Relaxed structures: CuGaO2

The amount of Mo in CuGaO2 was varied, by putting it in place of one Cu atom in cells of 28 and 16 atoms. In each cell the atoms and the lattice relaxed.

CuGaO2 (R-3m), relaxed in r2SCAN0:
{"group": "R-3m", "cell": {"a": 2.951, "c": 17.051}, "sites": [["Cu", "3a", 0, 0, 0], ["Ga", "3b", 0, 0, 0.5], ["O", "6c", 0, 0, 0.1081]]}

Mo substituting for Cu in CuGaO2 (R-3m), 14.3% Mo, spin-polarized, relaxed in r2SCAN:
{"group": "R-3", "cell": {"a": 7.856, "c": 17.447}, "sites": [["Cu", "18f", 0.0548, 0.8044, 0.6657], ["Ga", "3b", 0, 0, 0.5], ["Ga", "18f", 0.0477, 0.8086, 0.1711], ["Mo", "3a", 0, 0, 0], ["O", "6c", 0, 0, 0.1185], ["O", "18f", 0.049, 0.8105, 0.5583], ["O", "18f", 0.0492, 0.805, 0.7727]]}

Mo substituting for Cu in CuGaO2 (R-3m), 14.3% Mo, spin-polarized, relaxed in PBEsol:
{"group": "R-3", "cell": {"a": 7.866, "c": 17.402}, "sites": [["Cu", "18f", 0.0588, 0.8023, 0.6657], ["Ga", "3b", 0, 0, 0.5], ["Ga", "18f", 0.0476, 0.8084, 0.1713], ["Mo", "3a", 0, 0, 0], ["O", "6c", 0, 0, 0.1177], ["O", "18f", 0.0494, 0.805, 0.7724], ["O", "18f", 0.0499, 0.8108, 0.5587]]}

Mo substituting for Cu in CuGaO2 (R-3m), 14.3% Mo, spin-polarized, relaxed in r2SCAN+rVV10:
{"group": "R-3", "cell": {"a": 7.824, "c": 17.425}, "sites": [["Cu", "18f", 0.0545, 0.2495, 0.6657], ["Ga", "3b", 0, 0, 0.5], ["Ga", "18f", 0.0477, 0.2392, 0.1711], ["Mo", "3a", 0, 0, 0], ["O", "6c", 0, 0, 0.1184], ["O", "18f", 0.0492, 0.2442, 0.7726], ["O", "18f", 0.0493, 0.2386, 0.5585]]}

Mo substituting for Cu in CuGaO2 (R-3m), 14.3% Mo, spin-polarized, relaxed in r2SCAN0:
{"group": "R-3", "cell": {"a": 7.819, "c": 17.34}, "sites": [["Cu", "18f", 0.0522, 0.2458, 0.6657], ["Ga", "3b", 0, 0, 0.5], ["Ga", "18f", 0.0478, 0.2392, 0.1709], ["Mo", "3a", 0, 0, 0], ["O", "6c", 0, 0, 0.1187], ["O", "18f", 0.0486, 0.2383, 0.5581], ["O", "18f", 0.0491, 0.2439, 0.773]]}

Mo substituting for Cu in CuGaO2 (R-3m), 14.3% Mo, spin-polarized, relaxed in HSE06:
{"group": "R-3", "cell": {"a": 7.892, "c": 17.421}, "sites": [["Cu", "18f", 0.0537, 0.2482, 0.6657], ["Ga", "3b", 0, 0, 0.5], ["Ga", "18f", 0.0477, 0.2392, 0.1708], ["Mo", "3a", 0, 0, 0], ["O", "6c", 0, 0, 0.1183], ["O", "18f", 0.0486, 0.2384, 0.558], ["O", "18f", 0.0491, 0.2437, 0.7732]]}

Mo substituting for Cu in CuGaO2 (R-3m), 25% Mo, spin-polarized, relaxed in r2SCAN:
{"group": "R-3m", "cell": {"a": 5.937, "c": 17.722}, "sites": [["Cu", "9e", 0, 0.5, 0], ["Ga", "3b", 0, 0, 0.5], ["Ga", "9d", 0, 0.5, 0.5], ["Mo", "3a", 0, 0, 0], ["O", "6c", 0, 0, 0.1158], ["O", "18h", 0.0029, 0.5015, 0.1074]]}

Mo substituting for Cu in CuGaO2 (R-3m), 25% Mo, spin-polarized, relaxed in PBEsol:
{"group": "R-3m", "cell": {"a": 5.935, "c": 17.678}, "sites": [["Cu", "9e", 0, 0.5, 0], ["Ga", "3b", 0, 0, 0.5], ["Ga", "9d", 0, 0.5, 0.5], ["Mo", "3a", 0, 0, 0], ["O", "6c", 0, 0, 0.115], ["O", "18h", 0.0026, 0.5013, 0.107]]}

Mo substituting for Cu in CuGaO2 (R-3m), 25% Mo, spin-polarized, relaxed in r2SCAN+rVV10:
{"group": "R-3m", "cell": {"a": 5.914, "c": 17.698}, "sites": [["Cu", "9e", 0, 0.5, 0], ["Ga", "3b", 0, 0, 0.5], ["Ga", "9d", 0, 0.5, 0.5], ["Mo", "3a", 0, 0, 0], ["O", "6c", 0, 0, 0.1157], ["O", "18h", 0.0029, 0.5014, 0.1073]]}
